Relaxed structures: AgIn

Biaxial strain was applied to AgIn in the (001) plane. Positive strain is tensile. Indices refer to the conventional cell of the ordered crystal (Pm). The atoms and the rest of the lattice relaxed, so that the only stress is the imposed one.

AgIn (Pm), -1.6% biaxial strain in the (001) plane, relaxed in r2SCAN (VASP):
{"group": "Pm", "cell": {"a": 5.387, "b": 4.621, "c": 8.541, "beta": 102.95}, "sites": [["Ag", "1a", 0.3128, 0, 0.0093], ["Ag", "1a", 0.7656, 0, 0.8087], ["Ag", "1a", 0.8636, 0, 0.1669], ["Ag", "1b", 0.067, 0.5, 0.8017], ["Ag", "1b", 0.5178, 0.5, 0.6066], ["In", "1a", 0.2154, 0, 0.6505], ["In", "1a", 0.5221, 0, 0.3839], ["In", "1b", 0.192, 0.5, 0.1719], ["In", "1b", 0.6217, 0.5, 0.9656], ["In", "1b", 0.9221, 0.5, 0.435]]}

AgIn (Pm), -1.6% biaxial strain in the (001) plane, relaxed in PBEsol (VASP) (doubtful: the cells may differ in a second way, such as a distortion that only some of them made, so their differences needn't come from the stated change):
{"group": "Pm", "cell": {"a": 5.37, "b": 4.698, "c": 8.242, "beta": 104.81}, "sites": [["Ag", "1a", 0.3159, 0, 0.0115], ["Ag", "1a", 0.7648, 0, 0.8075], ["Ag", "1a", 0.8757, 0, 0.1735], ["Ag", "1b", 0.0623, 0.5, 0.7994], ["Ag", "1b", 0.5053, 0.5, 0.6013], ["In", "1a", 0.2056, 0, 0.6474], ["In", "1a", 0.5266, 0, 0.3891], ["In", "1b", 0.208, 0.5, 0.1768], ["In", "1b", 0.6263, 0.5, 0.9667], ["In", "1b", 0.9096, 0.5, 0.4266]]}

AgIn (Pm), -0.8% biaxial strain in the (001) plane, relaxed in r2SCAN (VASP):
{"group": "Pm", "cell": {"a": 5.43, "b": 4.659, "c": 8.472, "beta": 103.57}, "sites": [["Ag", "1a", 0.3131, 0, 0.012], ["Ag", "1a", 0.7674, 0, 0.8078], ["Ag", "1a", 0.8644, 0, 0.1671], ["Ag", "1b", 0.0657, 0.5, 0.8016], ["Ag", "1b", 0.5155, 0.5, 0.6035], ["In", "1a", 0.2172, 0, 0.6512], ["In", "1a", 0.5248, 0, 0.3847], ["In", "1b", 0.1916, 0.5, 0.1732], ["In", "1b", 0.6201, 0.5, 0.9642], ["In", "1b", 0.9203, 0.5, 0.4346]]}

AgIn (Pm), -0.8% biaxial strain in the (001) plane, relaxed in PBEsol (VASP) (doubtful: the cells may differ in a second way, such as a distortion that only some of them made, so their differences needn't come from the stated change):
{"group": "Pm", "cell": {"a": 5.413, "b": 4.736, "c": 8.166, "beta": 105.66}, "sites": [["Ag", "1a", 0.3142, 0, 0.0129], ["Ag", "1a", 0.7646, 0, 0.8058], ["Ag", "1a", 0.8761, 0, 0.1747], ["Ag", "1b", 0.0612, 0.5, 0.7998], ["Ag", "1b", 0.5034, 0.5, 0.5985], ["In", "1a", 0.2043, 0, 0.6462], ["In", "1a", 0.5304, 0, 0.3912], ["In", "1b", 0.2123, 0.5, 0.1795], ["In", "1b", 0.6265, 0.5, 0.9669], ["In", "1b", 0.9069, 0.5, 0.4245]]}

AgIn (Pm), +0.8% biaxial strain in the (001) plane, relaxed in r2SCAN (VASP):
{"group": "Pm", "cell": {"a": 5.518, "b": 4.734, "c": 8.333, "beta": 104.79}, "sites": [["Ag", "1a", 0.3108, 0, 0.016], ["Ag", "1a", 0.7698, 0, 0.8049], ["Ag", "1a", 0.8641, 0, 0.1672], ["Ag", "1b", 0.0644, 0.5, 0.8025], ["Ag", "1b", 0.5113, 0.5, 0.5979], ["In", "1a", 0.2191, 0, 0.6515], ["In", "1a", 0.5301, 0, 0.3866], ["In", "1b", 0.1953, 0.5, 0.1778], ["In", "1b", 0.6191, 0.5, 0.9626], ["In", "1b", 0.9159, 0.5, 0.4331]]}

AgIn (Pm), +0.8% biaxial strain in the (001) plane, relaxed in PBEsol (VASP) (doubtful: this method may have relaxed the cell to another structure than the given one):
{"group": "Pm", "cell": {"a": 5.499, "b": 4.813, "c": 8.044, "beta": 109.19}, "sites": [["Ag", "1a", 0.3091, 0, 0.0149], ["Ag", "1a", 0.7603, 0, 0.8001], ["Ag", "1a", 0.8778, 0, 0.1772], ["Ag", "1b", 0.0546, 0.5, 0.8034], ["Ag", "1b", 0.5014, 0.5, 0.5923], ["In", "1a", 0.193, 0, 0.6412], ["In", "1a", 0.5423, 0, 0.3994], ["In", "1b", 0.2291, 0.5, 0.1866], ["In", "1b", 0.6271, 0.5, 0.9683], ["In", "1b", 0.9054, 0.5, 0.4165]]}

AgIn (Pm), +1.6% biaxial strain in the (001) plane, relaxed in r2SCAN (VASP):
{"group": "Pm", "cell": {"a": 5.561, "b": 4.771, "c": 8.264, "beta": 105.34}, "sites": [["Ag", "1a", 0.3085, 0, 0.0167], ["Ag", "1a", 0.7706, 0, 0.8039], ["Ag", "1a", 0.8638, 0, 0.1686], ["Ag", "1b", 0.0646, 0.5, 0.8023], ["Ag", "1b", 0.5099, 0.5, 0.596], ["In", "1a", 0.2195, 0, 0.6511], ["In", "1a", 0.5313, 0, 0.3876], ["In", "1b", 0.1988, 0.5, 0.1797], ["In", "1b", 0.6202, 0.5, 0.9628], ["In", "1b", 0.9128, 0.5, 0.4312]]}

AgIn (Pm), +1.6% biaxial strain in the (001) plane, relaxed in PBEsol (VASP) (doubtful: this method may have relaxed the cell to another structure than the given one):
{"group": "Pm", "cell": {"a": 5.543, "b": 4.851, "c": 7.998, "beta": 110.16}, "sites": [["Ag", "1a", 0.3062, 0, 0.0153], ["Ag", "1a", 0.7591, 0, 0.799], ["Ag", "1a", 0.8765, 0, 0.1784], ["Ag", "1b", 0.0533, 0.5, 0.8043], ["Ag", "1b", 0.5033, 0.5, 0.5909], ["In", "1a", 0.1907, 0, 0.6399], ["In", "1a", 0.5449, 0, 0.4013], ["In", "1b", 0.2326, 0.5, 0.1875], ["In", "1b", 0.6269, 0.5, 0.9687], ["In", "1b", 0.9065, 0.5, 0.4147]]}

AgIn (Pm), +1.6% biaxial strain in the (001) plane, other dimensions held, relaxed in r2SCAN (VASP):
{"group": "Pm", "cell": {"a": 5.563, "b": 4.771, "c": 8.416, "beta": 104.47}, "sites": [["Ag", "1a", 0.305, 0, 0.019], ["Ag", "1a", 0.7737, 0, 0.8017], ["Ag", "1a", 0.8546, 0, 0.1588], ["Ag", "1b", 0.0667, 0.5, 0.8052], ["Ag", "1b", 0.5151, 0.5, 0.5979], ["In", "1a", 0.2269, 0, 0.6555], ["In", "1a", 0.5344, 0, 0.3857], ["In", "1b", 0.1862, 0.5, 0.1777], ["In", "1b", 0.6154, 0.5, 0.9599], ["In", "1b", 0.9221, 0.5, 0.4386]]}

AgIn (Pm), +1.6% biaxial strain in the (001) plane, other dimensions held, relaxed in PBEsol (VASP) (doubtful: this method may have relaxed the cell to another structure than the given one):
{"group": "Pm", "cell": {"a": 5.543, "b": 4.851, "c": 8.103, "beta": 108.68}, "sites": [["Ag", "1a", 0.3039, 0, 0.0171], ["Ag", "1a", 0.7626, 0, 0.7985], ["Ag", "1a", 0.8703, 0, 0.172], ["Ag", "1b", 0.0543, 0.5, 0.8046], ["Ag", "1b", 0.5045, 0.5, 0.5914], ["In", "1a", 0.1996, 0, 0.6453], ["In", "1a", 0.5459, 0, 0.3985], ["In", "1b", 0.2258, 0.5, 0.1871], ["In", "1b", 0.6242, 0.5, 0.9658], ["In", "1b", 0.909, 0.5, 0.4196]]}
